Relaxed structures: AlSiS

Hydrostatic pressure was applied to AlSiS. The atoms and the lattice relaxed at each pressure.

AlSiS (R-3m), relaxed in r2SCAN+D3(BJ) (VASP):
{"group": "R-3m", "cell": {"a": 3.688, "c": 32.448}, "sites": [["Al", "6c", 0, 0, 0.2544], ["S", "6c", 0, 0, 0.3828], ["Si", "6c", 0, 0, 0.1798]]}

AlSiS (R-3m), relaxed in rev-vdW-DF2 (VASP):
{"group": "R-3m", "cell": {"a": 3.711, "c": 32.495}, "sites": [["Al", "6c", 0, 0, 0.2548], ["S", "6c", 0, 0, 0.3817], ["Si", "6c", 0, 0, 0.1799]]}

AlSiS (R-3m), relaxed in optB88-vdW (SIESTA):
{"group": "R-3m", "cell": {"a": 3.752, "c": 32.668}, "sites": [["Al", "6c", 0, 0, 0.2552], ["S", "6c", 0, 0, 0.3809], ["Si", "6c", 0, 0, 0.18]]}

AlSiS (R-3m), at 1 GPa, relaxed in r2SCAN+D3(BJ) (VASP):
{"group": "R-3m", "cell": {"a": 3.674, "c": 31.961}, "sites": [["Al", "6c", 0, 0, 0.2555], ["S", "6c", 0, 0, 0.3813], ["Si", "6c", 0, 0, 0.1801]]}

AlSiS (R-3m), at 1 GPa, relaxed in rev-vdW-DF2 (VASP):
{"group": "R-3m", "cell": {"a": 3.695, "c": 32.016}, "sites": [["Al", "6c", 0, 0, 0.2559], ["S", "6c", 0, 0, 0.3802], ["Si", "6c", 0, 0, 0.1802]]}

AlSiS (R-3m), at 1 GPa, relaxed in optB88-vdW (SIESTA):
{"group": "R-3m", "cell": {"a": 3.733, "c": 32.254}, "sites": [["Al", "6c", 0, 0, 0.256], ["S", "6c", 0, 0, 0.3797], ["Si", "6c", 0, 0, 0.1802]]}

AlSiS (R-3m), at 2 GPa, relaxed in r2SCAN+D3(BJ) (VASP):
{"group": "R-3m", "cell": {"a": 3.66, "c": 31.619}, "sites": [["Al", "6c", 0, 0, 0.2562], ["S", "6c", 0, 0, 0.3802], ["Si", "6c", 0, 0, 0.1802]]}

AlSiS (R-3m), at 2 GPa, relaxed in rev-vdW-DF2 (VASP):
{"group": "R-3m", "cell": {"a": 3.679, "c": 31.679}, "sites": [["Al", "6c", 0, 0, 0.2566], ["S", "6c", 0, 0, 0.3792], ["Si", "6c", 0, 0, 0.1803]]}

AlSiS (R-3m), at 2 GPa, relaxed in optB88-vdW (SIESTA):
{"group": "R-3m", "cell": {"a": 3.717, "c": 31.936}, "sites": [["Al", "6c", 0, 0, 0.2567], ["S", "6c", 0, 0, 0.3787], ["Si", "6c", 0, 0, 0.1803]]}

AlSiS (R-3m), at 4 GPa, relaxed in r2SCAN+D3(BJ) (VASP):
{"group": "R-3m", "cell": {"a": 3.635, "c": 31.12}, "sites": [["Al", "6c", 0, 0, 0.2572], ["S", "6c", 0, 0, 0.3787], ["Si", "6c", 0, 0, 0.1805]]}

AlSiS (R-3m), at 4 GPa, relaxed in rev-vdW-DF2 (VASP):
{"group": "R-3m", "cell": {"a": 3.651, "c": 31.191}, "sites": [["Al", "6c", 0, 0, 0.2575], ["S", "6c", 0, 0, 0.3777], ["Si", "6c", 0, 0, 0.1806]]}

AlSiS (R-3m), at 4 GPa, relaxed in optB88-vdW (SIESTA):
{"group": "R-3m", "cell": {"a": 3.688, "c": 31.483}, "sites": [["Al", "6c", 0, 0, 0.2575], ["S", "6c", 0, 0, 0.3775], ["Si", "6c", 0, 0, 0.1806]]}
